Relaxed structures: In2SiGeO7

A uniaxial stress strained In2SiGeO7 along [001]. Positive strain is tensile. Indices refer to the conventional cell of the ordered crystal (Cm). The atoms and the rest of the lattice relaxed, so that the only stress is the imposed one.

In2SiGeO7 (Cm), -1.6% uniaxial strain along [001], relaxed in PBEsol (VASP):
{"group": "Cm", "cell": {"a": 6.629, "b": 8.829, "c": 4.771, "beta": 101.94}, "sites": [["Ge", "2a", 0.2352, 0, 0.4043], ["In", "4b", 0.0037, 0.3068, 0.9998], ["O", "2a", 0.0865, 0.5, 0.3012], ["O", "2a", 0.386, 0, 0.7507], ["O", "2a", 0.4825, 0.5, 0.4592], ["O", "4b", 0.2449, 0.1703, 0.2167], ["O", "4b", 0.2684, 0.3462, 0.782], ["Si", "2a", 0.2758, 0.5, 0.5875]]}

In2SiGeO7 (Cm), -0.8% uniaxial strain along [001], relaxed in PBEsol (VASP):
{"group": "Cm", "cell": {"a": 6.614, "b": 8.8, "c": 4.81, "beta": 101.97}, "sites": [["Ge", "2a", 0.2361, 0, 0.4049], ["In", "4b", 0.0035, 0.3068, 0.9998], ["O", "2a", 0.0863, 0.5, 0.302], ["O", "2a", 0.3862, 0, 0.7499], ["O", "2a", 0.4829, 0.5, 0.4605], ["O", "4b", 0.245, 0.1704, 0.2165], ["O", "4b", 0.268, 0.346, 0.7813], ["Si", "2a", 0.2756, 0.5, 0.5873]]}

In2SiGeO7 (Cm), +0.8% uniaxial strain along [001], relaxed in PBEsol (VASP):
{"group": "Cm", "cell": {"a": 6.585, "b": 8.742, "c": 4.887, "beta": 102.02}, "sites": [["Ge", "2a", 0.238, 0, 0.4062], ["In", "4b", 0.0032, 0.307, 0.9997], ["O", "2a", 0.0857, 0.5, 0.3041], ["O", "2a", 0.3863, 0, 0.7485], ["O", "2a", 0.4835, 0.5, 0.4622], ["O", "4b", 0.2452, 0.1706, 0.2162], ["O", "4b", 0.2673, 0.3455, 0.7801], ["Si", "2a", 0.2752, 0.5, 0.587]]}

In2SiGeO7 (Cm), +1.6% uniaxial strain along [001], relaxed in PBEsol (VASP):
{"group": "Cm", "cell": {"a": 6.571, "b": 8.716, "c": 4.926, "beta": 102.05}, "sites": [["Ge", "2a", 0.2389, 0, 0.4067], ["In", "4b", 0.003, 0.3071, 0.9997], ["O", "2a", 0.0854, 0.5, 0.3052], ["O", "2a", 0.3864, 0, 0.7477], ["O", "2a", 0.4839, 0.5, 0.463], ["O", "4b", 0.2452, 0.1706, 0.2159], ["O", "4b", 0.267, 0.3453, 0.7796], ["Si", "2a", 0.2751, 0.5, 0.587]]}

In2SiGeO7 (Cm), +1.6% uniaxial strain along [001], other dimensions held, relaxed in PBEsol (VASP):
{"group": "Cm", "cell": {"a": 6.605, "b": 8.77, "c": 4.926, "beta": 102.19}, "sites": [["Ge", "2a", 0.2365, 0, 0.4061], ["In", "4b", 0.0027, 0.3078, 0.9996], ["O", "2a", 0.0878, 0.5, 0.3037], ["O", "2a", 0.3887, 0, 0.7451], ["O", "2a", 0.4849, 0.5, 0.4688], ["O", "4b", 0.2437, 0.1691, 0.2134], ["O", "4b", 0.2671, 0.3457, 0.7808], ["Si", "2a", 0.2751, 0.5, 0.5886]]}
